Relaxed structures: Co2ZnSi

In Co2ZnSi, a fraction x of the Si atoms was replaced by Ge. Every composition used one cell of 12 atoms with 3 of these sites, and the atoms and the lattice relaxed.

Co2ZnSi (Cmmm), relaxed in LDA (VASP):
{"group": "Cmmm", "cell": {"a": 3.789, "b": 3.79, "c": 5.868}, "sites": [["Co", "4k", 0, 0, 0.2748], ["Si", "2c", 0, 0.5, 0.5], ["Zn", "2b", 0, 0.5, 0]]}

Co2ZnSi (Cmmm), relaxed in rMS-RPBEl (VASP):
{"group": "Cmmm", "cell": {"a": 3.828, "b": 3.829, "c": 5.977}, "sites": [["Co", "4k", 0, 0, 0.2779], ["Si", "2c", 0, 0.5, 0.5], ["Zn", "2b", 0, 0.5, 0]]}

Co2ZnSi (Cmmm), relaxed in HISS (our DFT code):
{"group": "Cmmm", "cell": {"a": 3.831, "b": 3.84, "c": 5.729}, "sites": [["Co", "4k", 0, 0, 0.2789], ["Si", "2c", 0, 0.5, 0.5], ["Zn", "2b", 0, 0.5, 0]]}

Co6Zn3Si2Ge (Cmmm), relaxed in LDA (VASP):
{"group": "Cmmm", "cell": {"a": 3.874, "b": 11.633, "c": 5.719}, "sites": [["Co", "4k", 0, 0, 0.2692], ["Co", "8n", 0, 0.3312, 0.2703], ["Ge", "2c", 0, 0.5, 0.5], ["Si", "4j", 0, 0.1683, 0.5], ["Zn", "2b", 0, 0.5, 0], ["Zn", "4i", 0, 0.1661, 0]]}

Co6Zn3Si2Ge (Cmmm), relaxed in rMS-RPBEl (VASP):
{"group": "Cmmm", "cell": {"a": 3.93, "b": 11.82, "c": 5.753}, "sites": [["Co", "4k", 0, 0, 0.2712], ["Co", "8n", 0, 0.3312, 0.2723], ["Ge", "2c", 0, 0.5, 0.5], ["Si", "4j", 0, 0.1681, 0.5], ["Zn", "2b", 0, 0.5, 0], ["Zn", "4i", 0, 0.1665, 0]]}

Co6Zn3Si2Ge (Cmmm), relaxed in HSE06 (our DFT code):
{"group": "Cmmm", "cell": {"a": 3.911, "b": 11.726, "c": 5.754}, "sites": [["Co", "4k", 0, 0, 0.2748], ["Co", "8n", 0, 0.3309, 0.2762], ["Ge", "2c", 0, 0.5, 0.5], ["Si", "4j", 0, 0.1679, 0.5], ["Zn", "2b", 0, 0.5, 0], ["Zn", "4i", 0, 0.1661, 0]]}

Co6Zn3Si2Ge (Cmmm), relaxed in HISS (our DFT code):
{"group": "Cmmm", "cell": {"a": 3.884, "b": 11.636, "c": 5.713}, "sites": [["Co", "4k", 0, 0, 0.2753], ["Co", "8n", 0, 0.3309, 0.2765], ["Ge", "2c", 0, 0.5, 0.5], ["Si", "4j", 0, 0.1679, 0.5], ["Zn", "2b", 0, 0.5, 0], ["Zn", "4i", 0, 0.1661, 0]]}

Co6Zn3SiGe2 (Cmmm), relaxed in PBEsol (our DFT code) (doubtful: it relaxed to a cell whose proportions differ from the given one's by over 8%):
{"group": "Cmmm", "cell": {"a": 3.968, "b": 11.915, "c": 5.686}, "sites": [["Co", "4k", 0, 0, 0.2679], ["Co", "8n", 0, 0.3359, 0.2675], ["Ge", "4j", 0, 0.1658, 0.5], ["Si", "2c", 0, 0.5, 0.5], ["Zn", "2b", 0, 0.5, 0], ["Zn", "4i", 0, 0.1675, 0]]}

Co6Zn3SiGe2 (Cmmm), relaxed in HISS (our DFT code):
{"group": "Cmmm", "cell": {"a": 3.928, "b": 11.774, "c": 5.697}, "sites": [["Co", "4k", 0, 0, 0.2739], ["Co", "8n", 0, 0.3361, 0.2732], ["Ge", "4j", 0, 0.1659, 0.5], ["Si", "2c", 0, 0.5, 0.5], ["Zn", "2b", 0, 0.5, 0], ["Zn", "4i", 0, 0.1673, 0]]}

Co2ZnGe (Cmmm), relaxed in r2SCAN (our DFT code):
{"group": "Cmmm", "cell": {"a": 4.022, "b": 4.028, "c": 5.668}, "sites": [["Co", "4k", 0, 0, 0.2654], ["Ge", "2c", 0, 0.5, 0.5], ["Zn", "2b", 0, 0.5, 0]]}

Co2ZnGe (Cmmm), relaxed in PBEsol (our DFT code) (doubtful: it relaxed to a cell whose proportions differ from the given one's by over 8%):
{"group": "Cmmm", "cell": {"a": 4.017, "b": 4.019, "c": 5.656}, "sites": [["Co", "4k", 0, 0, 0.2647], ["Ge", "2c", 0, 0.5, 0.5], ["Zn", "2b", 0, 0.5, 0]]}

Co2ZnGe (started in Cmmm), relaxed in LDA (VASP):
{"group": "P4/mmm", "cell": {"a": 2.825, "c": 5.592}, "sites": [["Co", "2g", 0, 0, 0.2631], ["Ge", "1d", 0.5, 0.5, 0.5], ["Zn", "1c", 0.5, 0.5, 0]]}

Co2ZnGe (Cmmm), relaxed in rMS-RPBEl (VASP):
{"group": "Cmmm", "cell": {"a": 4.032, "b": 4.039, "c": 5.684}, "sites": [["Co", "4k", 0, 0, 0.2658], ["Ge", "2c", 0, 0.5, 0.5], ["Zn", "2b", 0, 0.5, 0]]}

Co2ZnGe (Cmmm), relaxed in HSE06 (our DFT code):
{"group": "Cmmm", "cell": {"a": 3.999, "b": 4.004, "c": 5.722}, "sites": [["Co", "4k", 0, 0, 0.2701], ["Ge", "2c", 0, 0.5, 0.5], ["Zn", "2b", 0, 0.5, 0]]}

Co2ZnGe (Cmmm), relaxed in HISS (our DFT code):
{"group": "Cmmm", "cell": {"a": 3.966, "b": 3.972, "c": 5.687}, "sites": [["Co", "4k", 0, 0, 0.2707], ["Ge", "2c", 0, 0.5, 0.5], ["Zn", "2b", 0, 0.5, 0]]}
